Relaxed structures: SnSb3

In SnSb3, a fraction x of the Sb atoms was replaced by As. Every composition used one cell of 8 atoms with 6 of these sites, and the atoms and the lattice relaxed.

SnSb3 (Pmm2), relaxed in r2SCAN (our DFT code):
{"group": "Pmm2", "cell": {"a": 4.3, "b": 6.081, "c": 4.658}, "sites": [["Sb", "1b", 0, 0.5, 0.0978], ["Sb", "1c", 0.5, 0, 0.5839], ["Sb", "1d", 0.5, 0.5, 0.5151], ["Sn", "1a", 0, 0, 0.0116]]}

SnSb3 (Pmm2), relaxed in BEEF-vdW (VASP):
{"group": "Pmm2", "cell": {"a": 4.357, "b": 6.169, "c": 4.843}, "sites": [["Sb", "1b", 0, 0.5, 0.1043], ["Sb", "1c", 0.5, 0, 0.5894], ["Sb", "1d", 0.5, 0.5, 0.5093], ["Sn", "1a", 0, 0, 0.0054]]}

SnSb3 (Pmm2), relaxed in r2SCAN+SOC (our DFT code):
{"group": "Pmm2", "cell": {"a": 4.299, "b": 6.088, "c": 4.655}, "sites": [["Sb", "1b", 0, 0.5, 0.0977], ["Sb", "1c", 0.5, 0, 0.5835], ["Sb", "1d", 0.5, 0.5, 0.5153], ["Sn", "1a", 0, 0, 0.0119]]}

SnSb3 (Pmm2), relaxed in HSE06 (our DFT code):
{"group": "Pmm2", "cell": {"a": 4.289, "b": 6.049, "c": 4.637}, "sites": [["Sb", "1b", 0, 0.5, 0.1042], ["Sb", "1c", 0.5, 0, 0.5802], ["Sb", "1d", 0.5, 0.5, 0.518], ["Sn", "1a", 0, 0, 0.0061]]}

SnSb2As (Pmm2), relaxed in r2SCAN (our DFT code):
{"group": "Pmm2", "cell": {"a": 4.152, "b": 5.954, "c": 4.535}, "sites": [["As", "1b", 0, 0.5, 0.0976], ["Sb", "1c", 0.5, 0, 0.5848], ["Sb", "1d", 0.5, 0.5, 0.4831], ["Sn", "1a", 0, 0, 0.043]]}

SnSb2As (Pmm2), relaxed in PBEsol (our DFT code):
{"group": "Pmm2", "cell": {"a": 4.135, "b": 5.928, "c": 4.369}, "sites": [["As", "1b", 0, 0.5, 0.0801], ["Sb", "1c", 0.5, 0, 0.5796], ["Sb", "1d", 0.5, 0.5, 0.491], ["Sn", "1a", 0, 0, 0.0577]]}

SnSb2As (Pmm2), relaxed in HSE06 (our DFT code):
{"group": "Pmm2", "cell": {"a": 4.148, "b": 5.886, "c": 4.566}, "sites": [["As", "1b", 0, 0.5, 0.1004], ["Sb", "1c", 0.5, 0, 0.5905], ["Sb", "1d", 0.5, 0.5, 0.4798], ["Sn", "1a", 0, 0, 0.0378]]}

Sn2Sb3As3 (Fmm2), unstable to distortion according to a learned potential, relaxed in PBEsol (our DFT code):
{"group": "Fmm2", "cell": {"a": 8.171, "b": 11.623, "c": 8.587}, "sites": [["As", "4a", 0, 0, 0.9619], ["As", "8b", 0.25, 0.25, 0.2067], ["Sb", "4a", 0, 0, 0.4609], ["Sb", "8c", 0, 0.2415, 0.995], ["Sn", "8d", 0.2362, 0, 0.7327]]}

Sn2Sb3As3 (Fmm2), unstable to distortion according to a learned potential, relaxed in BEEF-vdW (VASP):
{"group": "Fmm2", "cell": {"a": 8.313, "b": 11.828, "c": 9.288}, "sites": [["As", "4a", 0, 0, 0.9515], ["As", "8b", 0.25, 0.25, 0.1961], ["Sb", "4a", 0, 0, 0.4569], ["Sb", "8c", 0, 0.2411, 0.0031], ["Sn", "8d", 0.2356, 0, 0.7423]]}

Sn2Sb3As3 (Fmm2), unstable to distortion according to a learned potential, relaxed in r2SCAN+SOC (our DFT code):
{"group": "Fmm2", "cell": {"a": 8.204, "b": 11.654, "c": 8.994}, "sites": [["As", "4a", 0, 0, 0.9531], ["As", "8b", 0.25, 0.25, 0.1977], ["Sb", "4a", 0, 0, 0.4591], ["Sb", "8c", 0, 0.2414, 0.001], ["Sn", "8d", 0.236, 0, 0.7411]]}

Sn2Sb3As3 (Fmm2), unstable to distortion according to a learned potential, relaxed in HSE06 (our DFT code):
{"group": "Fmm2", "cell": {"a": 8.212, "b": 11.581, "c": 8.893}, "sites": [["As", "4a", 0, 0, 0.955], ["As", "8b", 0.25, 0.25, 0.1981], ["Sb", "4a", 0, 0, 0.4582], ["Sb", "8c", 0, 0.2413, 0.0006], ["Sn", "8d", 0.2351, 0, 0.7405]]}

Sn2SbAs5 (Fmm2), unstable to distortion according to a learned potential, relaxed in PBEsol (our DFT code):
{"group": "Fmm2", "cell": {"a": 7.967, "b": 11.258, "c": 8.24}, "sites": [["As", "4a", 0, 0, 0.746], ["As", "8c", 0, 0.2439, 0.7204], ["As", "8d", 0.2348, 0, 0.9488], ["Sb", "4a", 0, 0, 0.2321], ["Sn", "8b", 0.25, 0.25, 0.4876]]}

Sn2SbAs5 (Fmm2), unstable to distortion according to a learned potential, relaxed in HSE06 (our DFT code):
{"group": "Fmm2", "cell": {"a": 7.926, "b": 11.175, "c": 8.659}, "sites": [["As", "4a", 0, 0, 0.7526], ["As", "8c", 0, 0.2443, 0.713], ["As", "8d", 0.2379, 0, 0.9393], ["Sb", "4a", 0, 0, 0.236], ["Sn", "8b", 0.25, 0.25, 0.4992]]}

SnAs3 (Pmm2), relaxed in r2SCAN (our DFT code):
{"group": "Pmm2", "cell": {"a": 3.879, "b": 5.533, "c": 4.342}, "sites": [["As", "1b", 0, 0.5, 0.1346], ["As", "1c", 0.5, 0, 0.5693], ["As", "1d", 0.5, 0.5, 0.5057], ["Sn", "1a", 0, 0, 0.9988]]}

SnAs3 (Pmm2), relaxed in BEEF-vdW (VASP):
{"group": "Pmm2", "cell": {"a": 3.945, "b": 5.585, "c": 4.543}, "sites": [["As", "1b", 0, 0.5, 0.1418], ["As", "1c", 0.5, 0, 0.5756], ["As", "1d", 0.5, 0.5, 0.5019], ["Sn", "1a", 0, 0, 0.9891]]}

SnAs3 (Pmm2), relaxed in r2SCAN+SOC (our DFT code):
{"group": "Pmm2", "cell": {"a": 3.88, "b": 5.529, "c": 4.348}, "sites": [["As", "1b", 0, 0.5, 0.1353], ["As", "1c", 0.5, 0, 0.5696], ["As", "1d", 0.5, 0.5, 0.5057], ["Sn", "1a", 0, 0, 0.9977]]}

SnAs3 (Pmm2), relaxed in HSE06 (our DFT code):
{"group": "Pmm2", "cell": {"a": 3.853, "b": 5.53, "c": 4.29}, "sites": [["As", "1b", 0, 0.5, 0.1345], ["As", "1c", 0.5, 0, 0.5638], ["As", "1d", 0.5, 0.5, 0.5106], ["Sn", "1a", 0, 0, 0.9995]]}
